Relaxed structures: TiMnCo4

Biaxial strain was applied to TiMnCo4 in the (001) plane. Positive strain is tensile. The atoms and the rest of the lattice relaxed, so that the only stress is the imposed one.

TiMnCo4 (F-43m), spin-polarized, relaxed in LDA (GPAW):
{"group": "F-43m", "cell": {"a": 6.457}, "sites": [["Co", "16e", 0.1245, 0.1245, 0.3755], ["Mn", "4d", 0.25, 0.25, 0.75], ["Ti", "4a", 0, 0, 0]]}

TiMnCo4 (F-43m), -1.5% biaxial strain in the (001) plane, spin-polarized, relaxed in PBEsol (VASP):
{"group": "I-4m2", "cell": {"a": 4.55, "c": 6.629}, "sites": [["Co", "8i", 0, 0.249, 0.3752], ["Mn", "2d", 0, 0.5, 0.75], ["Ti", "2a", 0, 0, 0]]}

TiMnCo4 (F-43m), +1.5% biaxial strain in the (001) plane, spin-polarized, relaxed in PBEsol (VASP):
{"group": "I-4m2", "cell": {"a": 4.689, "c": 6.444}, "sites": [["Co", "8i", 0, 0.2495, 0.3755], ["Mn", "2d", 0, 0.5, 0.75], ["Ti", "2a", 0, 0, 0]]}

TiMnCo4 (F-43m), +3% biaxial strain in the (001) plane, spin-polarized, relaxed in PBEsol (VASP):
{"group": "I-4m2", "cell": {"a": 4.758, "c": 6.353}, "sites": [["Co", "8i", 0, 0.2497, 0.6244], ["Mn", "2c", 0, 0.5, 0.25], ["Ti", "2a", 0, 0, 0]]}

TiMnCo4 (F-43m), +3% biaxial strain in the (001) plane, spin-polarized, relaxed in LDA (GPAW):
{"group": "I-4m2", "cell": {"a": 4.702, "c": 6.281}, "sites": [["Co", "8i", 0, 0.2496, 0.3758], ["Mn", "2d", 0, 0.5, 0.75], ["Ti", "2a", 0, 0, 0]]}

TiMnCo4 (F-43m), +3% biaxial strain in the (001) plane, other dimensions held, spin-polarized, relaxed in PBEsol (VASP):
{"group": "I-4m2", "cell": {"a": 4.758, "c": 6.533}, "sites": [["Co", "8i", 0, 0.2495, 0.6245], ["Mn", "2c", 0, 0.5, 0.25], ["Ti", "2a", 0, 0, 0]]}
